Relaxed structures: LiCoO2

In strained LiCoO2, one Co atom in 13 was replaced by Cr, Sn or Pb. All runs used one cell of 52 atoms, in which the atoms and the lattice normal to the strained plane relaxed.

Cr substituting for Co in LiCoO2 (R-3m), under +2% of biaxial strain in the (0001) plane, 1 in 13, spin-polarized, relaxed in PBE:
{"group": "R-3", "cell": {"a": 10.474, "c": 13.925}, "sites": [["Co", "18f", 0.0246, 0.5896, 0.1669], ["Co", "18f", 0.0512, 0.1794, 0.8336], ["Cr", "3b", 0, 0, 0.5], ["Li", "3a", 0, 0, 0], ["Li", "18f", 0.0238, 0.5876, 0.6673], ["Li", "18f", 0.0519, 0.1817, 0.3315], ["O", "6c", 0, 0, 0.2376], ["O", "18f", 0.0259, 0.5898, 0.4288], ["O", "18f", 0.026, 0.5897, 0.9045], ["O", "18f", 0.0509, 0.1793, 0.095], ["O", "18f", 0.0522, 0.1829, 0.5741]]}

Sn substituting for Co in LiCoO2 (R-3m), under +2% of biaxial strain in the (0001) plane, 1 in 13, spin-polarized, relaxed in PBE:
{"group": "R-3", "cell": {"a": 10.474, "c": 14.083}, "sites": [["Co", "18f", 0.0207, 0.589, 0.1671], ["Co", "18f", 0.0509, 0.179, 0.8339], ["Li", "3a", 0, 0, 0], ["Li", "18f", 0.0267, 0.5887, 0.6659], ["Li", "18f", 0.0526, 0.1871, 0.3259], ["O", "6c", 0, 0, 0.2373], ["O", "18f", 0.0261, 0.5887, 0.4289], ["O", "18f", 0.0269, 0.5899, 0.9041], ["O", "18f", 0.0497, 0.1776, 0.0948], ["O", "18f", 0.0549, 0.1896, 0.5771], ["Sn", "3b", 0, 0, 0.5]]}

Pb substituting for Co in LiCoO2 (R-3m), under +2% of biaxial strain in the (0001) plane, 1 in 13, spin-polarized, relaxed in PBE:
{"group": "R-3", "cell": {"a": 10.474, "c": 14.144}, "sites": [["Co", "18f", 0.0185, 0.5886, 0.167], ["Co", "18f", 0.0505, 0.1788, 0.8331], ["Li", "3a", 0, 0, 0], ["Li", "18f", 0.0302, 0.5918, 0.6644], ["Li", "18f", 0.0524, 0.1894, 0.3253], ["O", "6c", 0, 0, 0.2391], ["O", "18f", 0.0249, 0.5868, 0.429], ["O", "18f", 0.0273, 0.5901, 0.9051], ["O", "18f", 0.0487, 0.1756, 0.0957], ["O", "18f", 0.0587, 0.2021, 0.5775], ["Pb", "3b", 0, 0, 0.5]]}
